Relaxed structures: Zn2Si3O8

In Zn2Si3O8, one O atom in 24 (site 1 of 4) was replaced by H, N or S. All runs used one cell of 39 atoms, in which the atoms and the lattice relaxed.

Zn2Si3O8 (C2/m), relaxed in r2SCAN:
{"group": "C2/m", "cell": {"a": 11.413, "b": 2.755, "c": 9.56, "beta": 125.3}, "sites": [["O", "4i", 0.0938, 0, 0.147], ["O", "4i", 0.1272, 0.5, 0.9543], ["O", "4i", 0.1495, 0.5, 0.4052], ["O", "4i", 0.1781, 0, 0.656], ["Si", "2b", 0, 0.5, 0], ["Si", "4i", 0.234, 0, 0.3652], ["Zn", "4i", 0.1488, 0, 0.8318]]}

Zn2Si3O8 (C2/m), relaxed in HSE06:
{"group": "C2/m", "cell": {"a": 11.481, "b": 2.754, "c": 9.534, "beta": 125.01}, "sites": [["O", "4i", 0.0921, 0, 0.1468], ["O", "4i", 0.1269, 0.5, 0.9545], ["O", "4i", 0.1506, 0.5, 0.4067], ["O", "4i", 0.1816, 0, 0.6589], ["Si", "2b", 0, 0.5, 0], ["Si", "4i", 0.2322, 0, 0.3644], ["Zn", "4i", 0.1502, 0, 0.8334]]}

H substituting for O (site 1 of 4) in Zn2Si3O8 (C2/m), 1 in 24, spin-polarized, relaxed in r2SCAN (doubtful: the result may have an error that comes from the set-up or the analysis):
39
Lattice="-5.6882 -4.1956 0.104 5.7041 -4.2178 -0.1129 0.549 -4.1993 7.795" pbc="T T T"
Si 0.408 -5.623 0.125
Si 0.309 -2.817 0.165
O -0.733 -7.008 0.318
O -0.759 -4.256 0.326
Si -5.369 -4.224 0.268
O -0.815 -1.417 0.362
Zn 3.623 -5.612 1.636
Zn -2.02 -7.007 1.72
O 0.8 -8.439 1.827
O 0.835 -5.623 1.805
Zn -2.009 -4.246 1.759
O 0.742 -2.825 1.851
O 2.779 -7.044 2.559
O 2.753 -4.202 2.575
O -2.95 -5.633 2.712
Si 1.089 -7.024 2.962
Si 1.053 -4.241 2.974
Si -4.637 -5.614 3.09
O -0.601 -7.004 3.302
O 5.088 -5.619 3.292
O -0.643 -4.291 3.387
O 1.379 -8.4 4.114
O 1.352 -5.628 4.099
Zn 4.222 -7.067 4.186
O -4.367 -7.046 4.225
Zn -1.474 -8.371 4.305
Zn -1.651 -5.722 4.404
H 3.225 -9.127 5.581
O 2.964 -6.9 5.574
O -2.736 -8.513 5.693
Si 1.906 -8.295 5.787
Si 1.834 -5.621 5.788
Si -3.813 -7.139 5.878
O 0.965 -9.823 6.113
O 0.696 -7.016 6.169
O 0.688 -4.225 6.174
O 2.096 -11.254 7.556
O 2.067 -8.371 7.585
O 1.993 -5.622 7.591

H substituting for O (site 1 of 4) in Zn2Si3O8 (C2/m), 1 in 24, spin-polarized, relaxed in PBEsol (doubtful: the result may have an error that comes from the set-up or the analysis):
39
Lattice="-5.7152 -4.199 0.0843 5.7298 -4.2195 -0.0913 0.5798 -4.2035 7.8331" pbc="T T T"
Si 0.415 -5.625 0.133
Si 0.318 -2.818 0.173
O -0.732 -7.012 0.329
O -0.759 -4.257 0.338
Si -5.386 -4.227 0.254
O -0.81 -1.417 0.373
Zn -2.002 -7.009 1.738
Zn 3.675 -5.61 1.682
O 0.824 -8.445 1.84
O 0.857 -5.625 1.818
Zn -1.991 -4.255 1.778
O 0.759 -2.825 1.868
O 2.81 -7.048 2.577
O 2.781 -4.201 2.599
O -2.947 -5.638 2.719
Si 1.11 -7.028 2.975
Si 1.07 -4.243 2.991
Si -4.647 -5.616 3.089
O -0.59 -7.006 3.302
O 5.117 -5.617 3.332
O -0.636 -4.297 3.405
O 1.393 -8.406 4.134
O 1.371 -5.632 4.118
Zn 4.238 -7.072 4.204
O -4.382 -7.048 4.227
Zn -1.481 -8.362 4.31
Zn -1.652 -5.732 4.413
H 3.242 -9.168 5.618
O 2.994 -6.91 5.6
O -2.738 -8.51 5.703
Si 1.923 -8.304 5.816
Si 1.854 -5.626 5.817
Si -3.833 -7.143 5.888
O 0.973 -9.831 6.145
O 0.716 -7.021 6.203
O 0.703 -4.233 6.208
O 2.129 -11.259 7.591
O 2.1 -8.38 7.624
O 2.033 -5.627 7.628

H substituting for O (site 1 of 4) in Zn2Si3O8 (C2/m), 1 in 24, spin-polarized, relaxed in HSE06 (doubtful: the result may have an error that comes from the set-up or the analysis):
39
Lattice="-5.7216 -4.1922 0.0764 5.7386 -4.2158 -0.0855 0.5905 -4.1964 7.7977" pbc="T T T"
Si 0.424 -5.62 0.13
Si -5.385 -4.221 0.248
Si 0.327 -2.815 0.172
O -0.712 -7.003 0.332
O -0.738 -4.253 0.34
O -0.793 -1.416 0.38
Zn -2.007 -7.004 1.728
Zn 3.656 -5.61 1.661
O 0.832 -8.434 1.832
O 0.866 -5.62 1.807
Zn -2.002 -4.24 1.763
O 0.774 -2.823 1.856
O 2.804 -7.039 2.573
O 2.778 -4.201 2.588
O -2.958 -5.628 2.697
Si 1.111 -7.019 2.966
Si 1.075 -4.239 2.978
Si -4.647 -5.61 3.067
O -0.582 -7 3.3
O 5.143 -5.618 3.316
O -0.624 -4.287 3.381
O 1.395 -8.395 4.119
O 1.364 -5.624 4.103
Zn 4.264 -7.062 4.199
O -4.384 -7.041 4.202
Zn -1.466 -8.372 4.29
Zn -1.649 -5.714 4.383
H 3.246 -9.116 5.59
O 2.983 -6.893 5.569
O -2.75 -8.506 5.661
Si 1.931 -8.286 5.79
Si 1.856 -5.617 5.792
Si -3.823 -7.136 5.854
O 1.006 -9.817 6.124
O 0.731 -7.01 6.183
O 0.723 -4.224 6.188
O 2.141 -11.249 7.55
O 2.111 -8.364 7.582
O 2.038 -5.618 7.589

N substituting for O (site 1 of 4) in Zn2Si3O8 (C2/m), 1 in 24, spin-polarized, relaxed in r2SCAN:
39
Lattice="-5.7076 -4.1475 0.1915 5.7076 -4.1475 -0.1915 0.4288 -4.1475 7.7905" pbc="T T T"
Si 0.285 -5.53 0.128
Si 0.289 -2.762 0.142
O -0.822 -6.917 0.347
Si -5.419 -4.15 0.334
O -0.822 -4.143 0.347
O -0.832 -1.383 0.341
Zn 3.637 -5.53 1.584
O 0.747 -8.297 1.825
Zn -2.07 -6.902 1.78
O 0.749 -5.53 1.818
Zn -2.07 -4.158 1.78
O 0.747 -2.763 1.825
O 2.735 -6.913 2.554
O 2.735 -4.147 2.554
O -2.975 -5.53 2.748
Si 1.047 -6.913 2.953
Si 1.047 -4.147 2.953
Si -4.66 -5.53 3.157
O 5.057 -5.53 3.191
O -0.64 -6.92 3.371
O -0.64 -4.14 3.371
O 1.335 -8.297 4.105
O 1.323 -5.53 4.099
Zn 4.161 -6.917 4.179
O -4.373 -6.911 4.296
Zn -1.547 -8.291 4.371
Zn -1.4 -5.53 4.443
O 2.889 -6.887 5.588
N -2.772 -5.53 5.728
O -2.819 -8.321 5.78
Si 1.775 -8.271 5.794
Si 1.788 -5.53 5.791
Si -3.932 -6.936 5.986
O 0.586 -9.678 6.144
O 0.597 -6.909 6.141
O 0.597 -4.151 6.141
O 1.896 -11.061 7.575
O 1.896 -8.294 7.575
O 1.885 -5.53 7.58

N substituting for O (site 1 of 4) in Zn2Si3O8 (C2/m), 1 in 24, spin-polarized, relaxed in PBEsol:
39
Lattice="-5.7258 -4.1528 0.1715 5.7258 -4.1528 -0.1715 0.4586 -4.1528 7.826" pbc="T T T"
Si 0.298 -5.537 0.135
Si 0.301 -2.765 0.147
Si -5.425 -4.157 0.319
O -0.817 -6.926 0.355
O -0.817 -4.148 0.355
O -0.827 -1.384 0.35
Zn 3.676 -5.537 1.62
O 0.765 -8.31 1.841
Zn -2.056 -6.916 1.783
O 0.765 -5.537 1.834
Zn -2.056 -4.158 1.783
O 0.765 -2.764 1.841
O 2.76 -6.923 2.574
O 2.76 -4.151 2.574
O -2.964 -5.537 2.748
Si 1.062 -6.92 2.972
Si 1.062 -4.154 2.972
Si -4.668 -5.537 3.156
O 5.079 -5.537 3.229
O -0.635 -6.93 3.384
O -0.635 -4.144 3.384
O 1.346 -8.308 4.124
O 1.34 -5.537 4.117
Zn 4.177 -6.928 4.207
O -4.38 -6.919 4.296
Zn -1.549 -8.299 4.378
Zn -1.464 -5.537 4.404
O 2.918 -6.896 5.615
N -2.774 -5.537 5.731
O -2.808 -8.33 5.787
Si 1.8 -8.286 5.826
Si 1.806 -5.537 5.818
Si -3.925 -6.941 5.997
O 0.606 -9.69 6.178
O 0.623 -6.919 6.175
O 0.623 -4.156 6.175
O 1.936 -11.073 7.618
O 1.936 -8.307 7.618
O 1.926 -5.537 7.62

S substituting for O (site 1 of 4) in Zn2Si3O8 (C2/m), 1 in 24, relaxed in r2SCAN:
39
Lattice="-5.7691 -4.1717 0.1821 5.7691 -4.1717 -0.1821 0.448 -4.1717 7.8345" pbc="T T T"
Si 0.292 -5.562 0.158
Si 0.298 -2.77 0.172
O -0.831 -6.956 0.354
Si -5.472 -4.183 0.354
O -0.831 -4.169 0.354
O -0.795 -1.391 0.426
Zn -2.195 -6.986 1.67
Zn 3.741 -5.562 1.693
Zn -2.195 -4.139 1.67
O 0.771 -5.562 1.827
O 0.784 -8.363 1.854
O 0.784 -2.762 1.854
O 2.756 -6.955 2.58
O 2.756 -4.169 2.58
O -3.009 -5.562 2.69
Si 1.052 -6.958 2.967
Si 1.052 -4.167 2.967
Si -4.715 -5.562 3.192
O -0.638 -7.019 3.306
O 5.124 -5.562 3.277
O -0.638 -4.106 3.306
O 1.369 -8.352 4.142
Zn -1.532 -5.562 4.1
O 1.29 -5.562 4.111
Zn 4.192 -6.993 4.209
O -4.4 -6.944 4.324
Zn -1.577 -8.303 4.391
O 2.888 -6.885 5.601
O -2.881 -8.411 5.783
Si 1.786 -8.264 5.847
Si 1.767 -5.562 5.812
Si -3.983 -7.032 6.029
S -2.313 -5.562 6.083
O 0.698 -9.734 6.199
O 0.609 -6.947 6.191
O 0.609 -4.177 6.191
O 1.903 -5.562 7.618
O 1.89 -11.177 7.66
O 1.89 -8.291 7.66

S substituting for O (site 1 of 4) in Zn2Si3O8 (C2/m), 1 in 24, relaxed in PBEsol:
39
Lattice="-5.7773 -4.1774 0.171 5.7773 -4.1774 -0.171 0.4646 -4.1774 7.8624" pbc="T T T"
Si 0.299 -5.57 0.158
Si 0.301 -2.774 0.173
Si -5.476 -4.188 0.344
O -0.832 -6.965 0.354
O -0.832 -4.175 0.354
O -0.804 -1.392 0.421
Zn -2.163 -6.993 1.696
Zn 3.758 -5.57 1.709
Zn -2.163 -4.146 1.696
O 0.776 -5.57 1.838
O 0.788 -8.375 1.864
O 0.788 -2.765 1.864
O 2.77 -6.965 2.592
O 2.77 -4.175 2.592
O -3.003 -5.57 2.694
Si 1.06 -6.967 2.979
Si 1.06 -4.172 2.979
Si -4.716 -5.57 3.191
O -0.641 -7.027 3.318
O 5.13 -5.57 3.3
O -0.641 -4.112 3.318
Zn -1.535 -5.57 4.12
O 1.298 -5.57 4.125
O 1.377 -8.363 4.153
Zn 4.19 -7.001 4.222
O -4.4 -6.954 4.324
Zn -1.587 -8.316 4.393
O 2.906 -6.897 5.622
O -2.872 -8.42 5.793
Si 1.776 -5.57 5.834
Si 1.799 -8.28 5.867
Si -3.978 -7.037 6.038
S -2.303 -5.57 6.106
O 0.705 -9.747 6.216
O 0.617 -6.957 6.212
O 0.617 -4.183 6.212
O 1.922 -5.57 7.647
O 1.912 -11.188 7.689
O 1.912 -8.307 7.689

S substituting for O (site 1 of 4) in Zn2Si3O8 (C2/m), 1 in 24, relaxed in HSE06:
39
Lattice="-5.792 -4.1701 0.1628 5.792 -4.1701 -0.1628 0.4759 -4.1701 7.8314" pbc="T T T"
Si 0.305 -5.56 0.162
Si 0.305 -2.769 0.175
Si -5.487 -4.182 0.338
O -0.817 -6.952 0.364
O -0.817 -4.168 0.364
O -0.788 -1.39 0.431
Zn -2.204 -6.983 1.658
Zn 3.778 -5.56 1.727
Zn -2.204 -4.137 1.658
O 0.793 -5.56 1.828
O 0.802 -8.362 1.857
O 0.802 -2.758 1.857
O 2.772 -6.954 2.585
O 2.772 -4.166 2.585
O -3.016 -5.56 2.674
Si 1.068 -6.955 2.968
Si 1.068 -4.165 2.968
Si -4.722 -5.56 3.175
O -0.621 -7.018 3.302
O 5.161 -5.56 3.3
O -0.621 -4.102 3.302
O 1.383 -8.35 4.143
Zn -1.526 -5.56 4.075
O 1.302 -5.56 4.111
Zn 4.221 -6.995 4.219
O -4.409 -6.941 4.306
Zn -1.571 -8.296 4.381
O 2.9 -6.883 5.598
O -2.892 -8.408 5.761
Si 1.804 -8.259 5.848
Si 1.781 -5.56 5.812
Si -3.988 -7.031 6.011
S -2.321 -5.56 6.065
O 0.728 -9.73 6.205
O 0.633 -6.944 6.197
O 0.633 -4.177 6.197
O 1.929 -5.56 7.613
O 1.919 -11.175 7.654
O 1.919 -8.286 7.654
